Sn2Si3Ge (P21)

This crystal was modelled from Ge (P43212) by making a 2 + 2 superlattice of Ge and Si (001) planes, then replacing 66.7% of the Ge by Sn in an ordered pattern.

How was it computed?
We optimised the atoms and lattice with plane-wave PBEsol in VASP, keeping the symmetry. We then ran the hybrid HSE06 (VASP) and r2SCAN (VASP) on the result. For comparison we relaxed it with the machine-learned potential MACE-MPA-0.

Computing times, on virtual CPUs of a shared Intel Xeon server
Method | k-points | One run
PBEsol (VASP) | 5×5×5 | 4 min on 2 CPUs
r2SCAN (VASP) | 5×5×5 | 6.1 min on 2 CPUs
mBEEF (VASP) | 5×5×5 | 9.8 min on 2 CPUs
HSE06 (VASP) | 3×3×3 | 10 min on 16 CPUs
MACE-MPA-0 | n/a | under 1 s on 1 CPU
One run is the wall time to compute the 12-atom cell from scratch, at fixed geometry with those k-points, plus any analysis of its bands, orbitals and charges, which differs between methods.

What does the calculation predict?
Property | Method and value
Band gap (eV) | PBEsol gives 0.00, HSE06 gives 0.31, r2SCAN gives 0.11
Formation energy (eV/atom) | PBEsol gives 0.169, MACE-MPA-0 gives 0.242
Volume per atom (Å³) | PBEsol gives 21.90, MACE-MPA-0 gives 22.94
Bulk modulus (GPa) | MACE-MPA-0 gives 47

It has no band gap in PBEsol.

What is known of its stability?
At 0 K, MACE-MPA-0 finds no imaginary vibration in a supercell of 48 atoms. In PBEsol it is unstable against its elements.

Where are the atoms?
data_Sn2Si3Ge
_symmetry_space_group_name_H-M 'P21'
_symmetry_Int_Tables_number 4
_cell_length_a 6.03
_cell_length_b 6.039
_cell_length_c 7.217
_cell_angle_alpha 90
_cell_angle_beta 90.22
_cell_angle_gamma 90
loop_
_atom_site_label
_atom_site_fract_x
_atom_site_fract_y
_atom_site_fract_z
Si1 0.1605 0.4214 0.1066
Ge1 0.6536 0.1114 0.359
Si2 0.5541 0.3513 0.101
Sn1 0.403 0.1786 0.6595
Sn2 0.0888 0.1218 0.3656
Si3 0.1315 0.8154 0.1035